Relaxed structures: Ti2S3Se

Biaxial strain was applied to Ti2S3Se in the (0001) plane. Positive strain is tensile. The atoms and the rest of the lattice relaxed, so that the only stress is the imposed one.

Ti2S3Se (P3m1), -1.5% biaxial strain in the (0001) plane, relaxed in rev-vdW-DF2 (VASP):
{"group": "P3m1", "cell": {"a": 3.364, "c": 11.642}, "sites": [["S", "1a", 0, 0, 0.6276], ["S", "1c", "2/3", "1/3", 0.3807], ["S", "1c", "2/3", "1/3", 0.8687], ["Se", "1a", 0, 0, 0.1308], ["Ti", "1b", "1/3", "2/3", 0.5041], ["Ti", "1b", "1/3", "2/3", 0.9881]]}

Ti2S3Se (P3m1), -0.75% biaxial strain in the (0001) plane, relaxed in rev-vdW-DF2 (VASP):
{"group": "P3m1", "cell": {"a": 3.389, "c": 11.592}, "sites": [["S", "1a", 0, 0, 0.6271], ["S", "1c", "2/3", "1/3", 0.3809], ["S", "1c", "2/3", "1/3", 0.8693], ["Se", "1a", 0, 0, 0.1306], ["Ti", "1b", "1/3", "2/3", 0.5039], ["Ti", "1b", "1/3", "2/3", 0.9882]]}

Ti2S3Se (P3m1), +0.75% biaxial strain in the (0001) plane, relaxed in rev-vdW-DF2 (VASP):
{"group": "P3m1", "cell": {"a": 3.441, "c": 11.484}, "sites": [["S", "1a", 0, 0, 0.6259], ["S", "1c", "2/3", "1/3", 0.3812], ["S", "1c", "2/3", "1/3", 0.8706], ["Se", "1a", 0, 0, 0.1302], ["Ti", "1b", "1/3", "2/3", 0.5035], ["Ti", "1b", "1/3", "2/3", 0.9885]]}

Ti2S3Se (P3m1), +1.5% biaxial strain in the (0001) plane, relaxed in rev-vdW-DF2 (VASP):
{"group": "P3m1", "cell": {"a": 3.466, "c": 11.429}, "sites": [["S", "1a", 0, 0, 0.6254], ["S", "1c", "2/3", "1/3", 0.3813], ["S", "1c", "2/3", "1/3", 0.8713], ["Se", "1a", 0, 0, 0.13], ["Ti", "1b", "1/3", "2/3", 0.5033], ["Ti", "1b", "1/3", "2/3", 0.9887]]}

Ti2S3Se (P3m1), +1.5% biaxial strain in the (0001) plane, other dimensions held, relaxed in rev-vdW-DF2 (VASP):
{"group": "P3m1", "cell": {"a": 3.466, "c": 11.538}, "sites": [["S", "1a", 0, 0, 0.6246], ["S", "1c", "2/3", "1/3", 0.3825], ["S", "1c", "2/3", "1/3", 0.8721], ["Se", "1a", 0, 0, 0.1288], ["Ti", "1b", "1/3", "2/3", 0.5035], ["Ti", "1b", "1/3", "2/3", 0.9885]]}
